Relaxed structures: TiTaSi2

Films of TiTaSi2 with (100) faces were cut to different thicknesses. Each has the bulk's composition, and bare surfaces. Indices refer to the conventional cell of the ordered crystal (Immm). The in-plane lattice was held at the bulk's, and all atoms relaxed.

The (100) surface of TiTaSi2 (Immm), 3.6 Å film, relaxed in PBE (GPAW):
8
Lattice="4.5557 0 0 0 7.526 0 0 0 14.7874" pbc="T T F"
Ti 2.047 3.763 6.421
Si 4.325 1.774 6.538
Si 4.325 5.752 6.538
Ta 2.047 0 6.6
Si 2.047 1.989 8.25
Ta 4.325 3.763 8.187
Si 2.047 5.537 8.25
Ti 4.325 0 8.366

The (100) surface of TiTaSi2 (Immm), 5.4 Å film, relaxed in PBE (GPAW):
12
Lattice="4.5557 0 0 0 7.526 0 0 0 16.5748" pbc="T T F"
Si 4.325 1.819 6.433
Si 4.325 5.707 6.433
Ti 2.047 3.763 6.542
Ta 2.047 0 6.569
Ti 4.325 0 8.287
Si 2.047 1.905 8.287
Ta 4.325 3.763 8.287
Si 2.047 5.621 8.287
Ta 2.047 0 10.005
Ti 2.047 3.763 10.033
Si 4.325 1.819 10.142
Si 4.325 5.707 10.142

The (100) surface of TiTaSi2 (Immm), 7.1 Å film, relaxed in PBE (GPAW):
16
Lattice="4.5557 0 0 0 7.526 0 0 0 18.3622" pbc="T T F"
Ta 2.047 0 6.538
Si 4.325 1.765 6.458
Ti 2.047 3.763 6.51
Si 4.325 5.761 6.458
Si 2.047 1.893 8.226
Si 2.047 5.633 8.226
Ta 4.325 3.763 8.275
Ti 4.325 0 8.38
Ti 2.047 3.763 9.983
Ta 2.047 0 10.087
Si 4.325 1.87 10.137
Si 4.325 5.656 10.137
Ta 4.325 3.763 11.824
Ti 4.325 0 11.852
Si 2.047 1.998 11.904
Si 2.047 5.528 11.904

The (100) surface of TiTaSi2 (Immm), 8.9 Å film, relaxed in PBE (GPAW):
20
Lattice="4.5557 0 0 0 7.526 0 0 0 20.1496" pbc="T T F"
Ta 2.047 0 6.55
Si 4.325 1.791 6.454
Ti 2.047 3.763 6.513
Si 4.325 5.735 6.454
Si 2.047 1.909 8.235
Si 2.047 5.617 8.235
Ti 4.325 0 8.339
Ta 4.325 3.763 8.275
Ta 2.047 0 10.075
Si 4.325 1.873 10.075
Ti 2.047 3.763 10.075
Si 4.325 5.653 10.075
Ti 4.325 0 11.811
Si 2.047 1.909 11.914
Ta 4.325 3.763 11.874
Si 2.047 5.617 11.914
Ta 2.047 0 13.6
Ti 2.047 3.763 13.637
Si 4.325 1.791 13.696
Si 4.325 5.735 13.696
